MnFe4Co5 (P2/m)

MnFe4Co5 was built from MnFe4Ni5 (P2/m; itself made from NiFe by substitution) by replacing Ni by Co.

How was it computed?
We optimised the atoms and lattice with plane-wave PBEsol, keeping the symmetry. We then ran r2SCAN+rVV10 on the result.

Computing times, on virtual CPUs of a shared Intel Xeon (Granite Rapids) server
Method | k-points | One run
PBEsol | 5×12×4 | 1.9 min on 6 CPUs
r2SCAN+rVV10 | 5×12×4 | 2.9 min on 4 CPUs
One run is the wall time to compute the 10-atom cell from scratch, at fixed geometry with those k-points, plus any analysis of its bands, orbitals and charges, which differs between methods.

The density of states is a broadened average over interpolated bands, and can be 20% or more from the value at the Fermi level itself. Bulk MnFe4Co5 was computed with parallel spins. At its relaxed geometry under PBEsol, the lower of two antiparallel starts ends within 15 meV per magnetic atom, so the true order is left open.

Where are the atoms?
Monoclinic, P2/m (No. 10), with a = 5.970 Å, b = 2.436 Å, c = 7.302 Å, β = 105.7°
Mn 1c (0, 0, 1/2)
Fe 2m (0.200, 0, 0.100), 2m (0.601, 0, 0.299)
Co 1e (1/2, 1/2, 0), 2n (0.098, 1/2, 0.796), 2n (0.298, 1/2, 0.403)

What is known of its stability?
In PBEsol it is unstable against its elements.

What does the calculation predict?
Property | Method and value
Spin moment per atom (μB) | r2SCAN+rVV10 gives 2.20
Density of states at E_F (states/eV per atom) | r2SCAN+rVV10 gives 0.86

The machine-learned potential MACE-MPA-0 has no result, as it relaxes the crystal to another structure.